Triclinic Ga4Al2AsP5 from first principles

Ga4Al2AsP5 was modelled from In2AlP3 (Cc; itself made from InP by substitution) by replacing In by Ga, then replacing 16.7% of the P by As in an ordered pattern.

Method
r2SCAN: meta-GGA DFT (VASP), gave the structure
HSE06@PBE: hybrid DFT (GPAW), at the r2SCAN geometry
PBEsol: plane-wave DFT (VASP), relaxed for itself

Computing times, on virtual CPUs of a shared Intel Xeon server
Method | k-points | One run
r2SCAN (VASP) | 5×5×4 | not given
PBEsol (VASP) | 5×5×4 | not given
MS2 (GPAW) | 5×5×4 | 3.7 min on 4 CPUs
HSE06@PBE (GPAW) | 3×3×2 | 93 s on 2 CPUs
One run is the wall time to compute the 12-atom cell from scratch, at fixed geometry with those k-points, plus any analysis of its bands, orbitals and charges, which differs between methods.

The formation energy's elemental references include orthorhombic P.

Properties
Property | Method and value
Band gap (eV) | r2SCAN gives 1.83, HSE06@PBE gives 2.22, PBEsol gives 1.43
Formation energy (eV/atom) | r2SCAN gives −0.568, PBEsol gives −0.430
Volume per atom (Å³) | r2SCAN gives 20.71, PBEsol gives 20.60
Harmonic-mean hole mass (m_e) | r2SCAN gives 0.32, PBEsol gives 0.29

In r2SCAN the valence edge is mainly P p. The tight-binding model GFN1-xTB disagrees on the volume per atom, giving 22.21 Å³.

Stability
At 0 K, the machine-learned potential MACE-MPA-0 finds no imaginary vibration in a supercell of 48 atoms. Its r2SCAN energy of mixing from Ga2AlP3 and Ga2AlAs3 in the Cc structure is +5 meV/atom.

Structure
The crystal is triclinic (P1). Its primitive cell in extended XYZ format, in Å:
12
Lattice="5.8076 -3.3539 0 5.8068 3.3523 0.0003 -3.8713 0.0008 6.3808" pbc="T T T"
Al 8.715 -0.56 3.14
Al 4.799 -2.76 0.018
As 2.901 2.793 5.577
P 4.843 -2.778 2.39
P 0.968 -0.559 5.56
P 2.917 0.552 2.391
P 4.837 -0.56 5.598
P 6.763 0.551 2.393
Ga 0.969 -0.557 3.174
Ga 2.954 0.574 0.019
Ga 4.838 -0.558 3.22
Ga 6.763 0.504 0.022